Sr2LaSi6 (P6/mmm)

Sr2LaSi6 was built from Ca2LaSi6 (P6/mmm) by replacing Ca by Sr.

Method
We optimised the atoms and lattice with plane-wave PBEsol in our DFT code, keeping the symmetry. We then ran the hybrid HSE06 (our DFT code) on the result. For comparison we relaxed it with the machine-learned potential PET-OMat-S and r2SCAN (our DFT code).

Computing times, on virtual CPUs of a shared AMD EPYC server
Method | k-points | One run
PBEsol (our DFT code) | 5×5×8 | 21 s on 1 CPU
r2SCAN (our DFT code) | 5×5×8 | 38 s on 1 CPU
OFR2 (VASP) | 5×5×8 | not given
HSE06 (our DFT code) | 5×5×8 | 39 s on 4 CPUs
PET-OMat-S | n/a | under 1 s on 1 CPU
One run is the wall time to compute the 9-atom cell from scratch, at fixed geometry with those k-points, plus any analysis of its bands, orbitals and charges, which differs between methods.

A machine-learned potential finds that this structure, once disturbed, distorts and gains at least 14 meV per atom. PBEsol: This metal's phonons change too much with the k-mesh or smearing to give. HSE06 tends to make a metal's bands too wide and its moments too large, so a GGA is often nearer to measurement. The density of states is a broadened average over interpolated bands, and can be 20% or more from the value at the Fermi level itself.

Structure
The crystal is hexagonal (P6/mmm). Its primitive cell in fractional coordinates:
a, b, c = 7.154, 7.154, 4.399 Å; α, β, γ = 90°, 90°, 120°
Si 0.3312 0 0.5
Si 0.6688 0 0.5
Si 0.3312 0.3312 0.5
Si 0.6688 0.6688 0.5
Si 0 0.3312 0.5
Si 0 0.6688 0.5
Sr 0.3333 0.6667 0
Sr 0.6667 0.3333 0
La 0 0 0

Properties
Formation energy (eV/atom): PBEsol gives −0.484, PET-OMat-S gives −0.410, r2SCAN gives −0.460
Volume per atom (Å³): PBEsol gives 21.66, PET-OMat-S gives 22.60, r2SCAN gives 22.29
Bulk modulus (GPa): PET-OMat-S gives 52
Density of states at E_F (states/eV per atom): PBEsol gives 0.57, HSE06 gives 0.49, r2SCAN gives 0.57

It has no band gap in PBEsol, and the states at the Fermi level are mainly Si p and Si s. It has none in HSE06 either. With 7×7×10 k-points in place of 5×5×8, PBEsol gives a density of states at E_F of 0.50 states/eV per atom.

Stability
At 0 K, PBEsol finds almost no stiffness against one strain.